Crystal record: Fe2Co5Ni3 (C2/m)

This crystal was derived from Fe2Pt5Ni3 (C2/m) by replacing Pt by Co.

How was it computed?
PBEsol: plane-wave DFT (Quantum ESPRESSO), gave the structure
MACE-MPA-0: machine-learned potential, relaxed for itself
r2SCAN: meta-GGA DFT (VASP), at the PBEsol geometry

Computing times, on virtual CPUs of a shared Intel Xeon server
Method | k-points | One run
PBEsol (Quantum ESPRESSO) | 9×9×4 | 6.1 min on 16 CPUs
r2SCAN (VASP) | 9×9×4 | not given
MACE-MPA-0 | n/a | under 1 s on 1 CPU
PBEsol+DMFT (w2dynamics) | 10×10×4 | not given
One run is the wall time to compute the 10-atom cell from scratch, at fixed geometry with those k-points, plus any analysis of its bands, orbitals and charges, which differs between methods. DMFT's k-points and times are for primitive cells, which can have fewer atoms, and one run covers its bands and all the iterations of its loop.

The density of states is a broadened average over interpolated bands, and can be 20% or more from the value at the Fermi level itself. The spins were started parallel, and another order may lie lower.

Where are the atoms?
Monoclinic, C2/m (No. 12), with a = 7.747 Å, b = 3.501 Å, c = 7.774 Å, β = 90.6°
Fe 4i (0.196, 0, 0.603)
Ni 2a (0, 0, 0), 4i (0.102, 0, 0.297)
Co 2d (0, 1/2, 1/2), 4i (0.701, 0, 0.098), 4i (0.403, 0, 0.198)

What does the calculation predict?
Property | PBEsol | MACE-MPA-0 | r2SCAN
Formation energy (eV/atom) | −0.004 | 0.001 | n/a
Spin moment per atom (μB) | 1.51 | n/a | 1.63
Volume per atom (Å³) | 10.54 | 11.17 | n/a
Bulk modulus (GPa) | n/a | 183 | n/a
Density of states at E_F (states/eV per atom) | 0.97 | n/a | 0.84

It has no band gap in PBEsol, and the states at the Fermi level are mainly Co d and Ni d. Dynamical mean-field theory (PBEsol+DMFT in w2dynamics; U = 7.3 eV and J = 0.88 eV on Co d; U = 6.6 eV and J = 0.82 eV on Fe d; U = 8.5 eV and J = 0.93 eV on Ni d) describes the paramagnet at 600 K. Such results depend on U and J. The paramagnet is a bad metal, in which d electrons of Fe scatter too strongly to form quasiparticles, so it has no mass enhancement. It has unscreened d moments of up to 1.9 μB.

What is known of its stability?
At 0 K, MACE-MPA-0 finds no imaginary vibration in a supercell of 40 atoms.